Relaxed structures: GeSb3Se6

In GeSb3Se6, one Se atom in 18 (next to 1 Ge and 1 Sb) was replaced by P or Cl. All runs used one cell of 30 atoms, in which the atoms and the lattice relaxed.

GeSb3Se6 (P1), relaxed in rVV10:
30
Lattice="3.4827 2.0086 7.3504 -6.962 -4.0198 7.3495 -0.0002 -12.0566 0.0014" pbc="T T T"
Ge 0 0.001 0.029
Se -1.031 -10.043 1.208
Sb 0.002 -4.019 3.423
Sb 0.001 -8.039 3.56
Se -2.491 -11.995 4.96
Se 1.301 -9.931 4.962
Se -2.286 -8.219 4.964
Se 0.991 -5.967 4.96
Se -2.181 -3.903 4.96
Se 1.196 -2.191 4.964
Sb 0 -12.056 7.096
Sb -3.481 -6.028 7.095
Ge -3.48 -10.047 7.38
Ge 0.001 -4.019 7.379
Se -4.711 -11.945 8.558
Se -1.224 -10.164 8.562
Se -4.511 -8.034 8.557
Se -1.23 -5.917 8.558
Se -4.705 -4.136 8.561
Se 2.258 -4.136 8.562
Se -1.03 -2.006 8.557
Se 2.252 0.111 8.558
Sb 0.003 -8.038 10.774
Sb -3.479 -2.01 10.772
Sb -3.479 -6.03 10.91
Sb 0.003 -0.002 10.91
Se -2.285 -12.239 12.315
Se -2.179 -7.922 12.311
Se -2.49 -3.959 12.309
Sb -3.48 -10.047 14.445

Cl substituting for Se (next to 1 Ge and 1 Sb) in GeSb3Se6 (P1), 1 in 18, relaxed in rVV10 (doubtful: the cells may differ in a second way, such as a distortion that only some of them made, so their differences needn't come from the stated change):
30
Lattice="3.6505 1.9588 6.6045 -7.3409 -4.0859 6.6774 0.1065 -12.2715 0.1016" pbc="T T T"
Se -1.021 -10.083 1.305
Se -1.368 -6.346 1.575
Sb -0.146 -4.185 2.78
Sb -0.005 -8.047 3.213
Se -2.493 -12.162 4.57
Se 1.139 -5.914 4.643
Se -2.107 -3.989 4.646
Se 1.639 -10.181 4.762
Se 1.42 -2.292 4.794
Se -2.086 -8.694 5.032
Sb 0.308 -0.063 5.8
Sb -3.329 -6.439 5.967
Ge -0.148 -4.184 6.436
Ge -3.983 -10.139 6.659
Ge -7.194 -16.242 6.763
Se -4.9 -8.006 7.697
Cl -1.311 -2.044 7.744
Se -1.408 -6.133 7.867
Se 2.123 -0.01 7.877
Se -5.073 -12.091 8.007
Se -4.812 -4.297 7.96
Se -1.217 -10.447 8.056
Sb -0.035 -8.406 9.458
Sb -3.732 -2.222 9.462
Sb 0.065 -12.181 9.77
Sb -3.657 -6.068 9.797
Se -2.508 -3.974 11.136
Se -2.107 -8.194 11.3
Se -2.309 -12.587 11.605
Sb -3.519 -10.432 12.768
